Crystal record: SnGe5Pb2 (R3m)

SnGe5Pb2 was built from SnGe5Si2 (R3m; itself made from Ge by substitution) by replacing Si by Pb.

Structure relaxed by r2SCAN in our DFT code. Relaxed separately: PBEsol (our DFT code).

Computing times, on virtual CPUs of a shared AMD EPYC server
Method | k-points | One run
r2SCAN (our DFT code) | 10×10×10 | 4.6 min on 1 CPU
PBEsol (our DFT code) | 10×10×10 | 2.7 min on 1 CPU
MS-PBEl (VASP) | 10×10×10 | not given
r2SCAN+SOC (our DFT code) | 10×10×10 | 1.8 min on 8 CPUs
HSE06 (our DFT code) | 8×8×8 | 98 s on 16 CPUs
HSE12 (our DFT code) | 8×8×8 | 1.8 min on 16 CPUs
One run is the wall time to compute the 8-atom cell from scratch, at fixed geometry with those k-points, plus any analysis of its bands, orbitals and charges, which differs between methods.

An atom moved by 1.1 Å as the cell relaxed, so its bonds may not be those that it was built with. The cell's proportions changed by 28% as it relaxed. A machine-learned potential finds that this structure, once disturbed, distorts and gains at least 70 meV per atom. The density of states is a broadened average over interpolated bands, and can be 20% or more from the value at the Fermi level itself.

The crystal is trigonal (R3m). Its primitive cell in JSON:
{"lattice_angstrom": [[1.9987, 3.4619, 0.0], [-1.9987, 3.4619, 0.0], [0.0, -2.3079, 16.85]], "species": ["Pb", "Pb", "Ge", "Ge", "Ge", "Ge", "Ge", "Sn"], "fractional": [[0.568, 0.568, 0.7041], [0.4875, 0.4875, 0.4625], [0.0087, 0.0087, 0.0262], [0.3255, 0.3255, 0.9764], [0.7888, 0.7888, 0.3664], [0.7408, 0.7408, 0.2224], [0.0575, 0.0575, 0.1724], [0.2732, 0.2732, 0.8196]]}

Property | Method and value
Formation energy (eV/atom) | r2SCAN gives 0.194, PBEsol gives 0.199
Volume per atom (Å³) | r2SCAN gives 29.15, PBEsol gives 28.08
Density of states at E_F (states/eV per atom) | r2SCAN gives 0.27, PBEsol gives 0.30

It has no band gap in r2SCAN, and the states at the Fermi level are mainly Pb p and Ge p. It has none in HSE06 or HSE12 either.

At 0 K, r2SCAN finds no imaginary vibration at the zone centre, though PBEsol finds almost no stiffness against one strain. In r2SCAN it is unstable against its elements.